Relaxed structures: Ag2PbO2

Biaxial strain was applied to Ag2PbO2 in the (010) plane. Positive strain is tensile. The atoms and the rest of the lattice relaxed, so that the only stress is the imposed one.

Ag2PbO2 (C2/c), relaxed in r2SCAN+rVV10:
{"group": "C2/c", "cell": {"a": 8.605, "b": 8.682, "c": 6.006, "beta": 130.51}, "sites": [["Ag", "4a", 0, 0, 0], ["Ag", "4c", 0.25, 0.25, 0], ["O", "8f", 0.1904, 0.4475, 0.756], ["Pb", "4e", 0, 0.3748, 0.25]]}

Ag2PbO2 (C2/c), -2.4% biaxial strain in the (010) plane, relaxed in r2SCAN:
{"group": "C2/c", "cell": {"a": 8.46, "b": 9.231, "c": 5.939, "beta": 131.21}, "sites": [["Ag", "4a", 0, 0, 0], ["Ag", "4c", 0.25, 0.25, 0], ["O", "8f", 0.1899, 0.4424, 0.768], ["Pb", "4e", 0, 0.3828, 0.25]]}

Ag2PbO2 (C2/c), -2.4% biaxial strain in the (010) plane, relaxed in PBEsol:
{"group": "C2/c", "cell": {"a": 8.389, "b": 9.016, "c": 5.88, "beta": 130.79}, "sites": [["Ag", "4a", 0, 0, 0], ["Ag", "4c", 0.25, 0.25, 0], ["O", "8f", 0.1905, 0.4428, 0.7642], ["Pb", "4e", 0, 0.3765, 0.25]]}

Ag2PbO2 (C2/c), -2.4% biaxial strain in the (010) plane, relaxed in r2SCAN+rVV10:
{"group": "C2/c", "cell": {"a": 8.399, "b": 9.013, "c": 5.862, "beta": 130.51}, "sites": [["Ag", "4a", 0, 0, 0], ["Ag", "4c", 0.25, 0.25, 0], ["O", "8f", 0.1888, 0.4449, 0.7625], ["Pb", "4e", 0, 0.3767, 0.25]]}

Ag2PbO2 (C2/c), -1.2% biaxial strain in the (010) plane, relaxed in r2SCAN:
{"group": "C2/c", "cell": {"a": 8.564, "b": 9.071, "c": 6.012, "beta": 131.21}, "sites": [["Ag", "4a", 0, 0, 0], ["Ag", "4c", 0.25, 0.25, 0], ["O", "8f", 0.1906, 0.4436, 0.7649], ["Pb", "4e", 0, 0.382, 0.25]]}

Ag2PbO2 (C2/c), -1.2% biaxial strain in the (010) plane, relaxed in PBEsol:
{"group": "C2/c", "cell": {"a": 8.493, "b": 8.849, "c": 5.952, "beta": 130.79}, "sites": [["Ag", "4a", 0, 0, 0], ["Ag", "4c", 0.25, 0.25, 0], ["O", "8f", 0.1914, 0.4441, 0.761], ["Pb", "4e", 0, 0.3755, 0.25]]}

Ag2PbO2 (C2/c), -1.2% biaxial strain in the (010) plane, relaxed in r2SCAN+rVV10:
{"group": "C2/c", "cell": {"a": 8.502, "b": 8.846, "c": 5.934, "beta": 130.51}, "sites": [["Ag", "4a", 0, 0, 0], ["Ag", "4c", 0.25, 0.25, 0], ["O", "8f", 0.1896, 0.4462, 0.7591], ["Pb", "4e", 0, 0.3757, 0.25]]}

Ag2PbO2 (C2/c), +1.2% biaxial strain in the (010) plane, relaxed in r2SCAN:
{"group": "C2/c", "cell": {"a": 8.772, "b": 8.751, "c": 6.158, "beta": 131.21}, "sites": [["Ag", "4a", 0, 0, 0], ["Ag", "4c", 0.25, 0.25, 0], ["O", "8f", 0.1923, 0.4461, 0.7594], ["Pb", "4e", 0, 0.3806, 0.25]]}

Ag2PbO2 (C2/c), +1.2% biaxial strain in the (010) plane, relaxed in PBEsol:
{"group": "C2/c", "cell": {"a": 8.699, "b": 8.523, "c": 6.097, "beta": 130.79}, "sites": [["Ag", "4a", 0, 0, 0], ["Ag", "4c", 0.25, 0.25, 0], ["O", "8f", 0.1933, 0.4466, 0.7554], ["Pb", "4e", 0, 0.374, 0.25]]}

Ag2PbO2 (C2/c), +1.2% biaxial strain in the (010) plane, relaxed in r2SCAN+rVV10:
{"group": "C2/c", "cell": {"a": 8.709, "b": 8.52, "c": 6.078, "beta": 130.51}, "sites": [["Ag", "4a", 0, 0, 0], ["Ag", "4c", 0.25, 0.25, 0], ["O", "8f", 0.1912, 0.4488, 0.7532], ["Pb", "4e", 0, 0.3739, 0.25]]}

Ag2PbO2 (C2/c), +2.4% biaxial strain in the (010) plane, relaxed in r2SCAN:
{"group": "C2/c", "cell": {"a": 8.876, "b": 8.596, "c": 6.231, "beta": 131.21}, "sites": [["Ag", "4a", 0, 0, 0], ["Ag", "4c", 0.25, 0.25, 0], ["O", "8f", 0.1931, 0.4472, 0.757], ["Pb", "4e", 0, 0.38, 0.25]]}

Ag2PbO2 (C2/c), +2.4% biaxial strain in the (010) plane, relaxed in PBEsol:
{"group": "C2/c", "cell": {"a": 8.802, "b": 8.366, "c": 6.169, "beta": 130.79}, "sites": [["Ag", "4a", 0, 0, 0], ["Ag", "4c", 0.25, 0.25, 0], ["O", "8f", 0.1943, 0.4477, 0.7531], ["Pb", "4e", 0, 0.3734, 0.25]]}

Ag2PbO2 (C2/c), +2.4% biaxial strain in the (010) plane, relaxed in r2SCAN+rVV10:
{"group": "C2/c", "cell": {"a": 8.812, "b": 8.363, "c": 6.15, "beta": 130.51}, "sites": [["Ag", "4a", 0, 0, 0], ["Ag", "4c", 0.25, 0.25, 0], ["O", "8f", 0.1921, 0.4501, 0.7506], ["Pb", "4e", 0, 0.3733, 0.25]]}

Ag2PbO2 (C2/c), +2.4% biaxial strain in the (010) plane, other dimensions held, relaxed in r2SCAN:
{"group": "C2/c", "cell": {"a": 8.876, "b": 8.909, "c": 6.231, "beta": 131.21}, "sites": [["Ag", "4a", 0, 0, 0], ["Ag", "4c", 0.25, 0.25, 0], ["O", "8f", 0.1947, 0.4442, 0.7642], ["Pb", "4e", 0, 0.387, 0.25]]}

Ag2PbO2 (C2/c), +2.4% biaxial strain in the (010) plane, other dimensions held, relaxed in PBEsol:
{"group": "C2/c", "cell": {"a": 8.802, "b": 8.685, "c": 6.169, "beta": 130.79}, "sites": [["Ag", "4a", 0, 0, 0], ["Ag", "4c", 0.25, 0.25, 0], ["O", "8f", 0.1961, 0.4445, 0.7606], ["Pb", "4e", 0, 0.381, 0.25]]}

Ag2PbO2 (C2/c), +2.4% biaxial strain in the (010) plane, other dimensions held, relaxed in r2SCAN+rVV10:
{"group": "C2/c", "cell": {"a": 8.812, "b": 8.682, "c": 6.15, "beta": 130.51}, "sites": [["Ag", "4a", 0, 0, 0], ["Ag", "4c", 0.25, 0.25, 0], ["O", "8f", 0.1936, 0.4469, 0.7581], ["Pb", "4e", 0, 0.3804, 0.25]]}
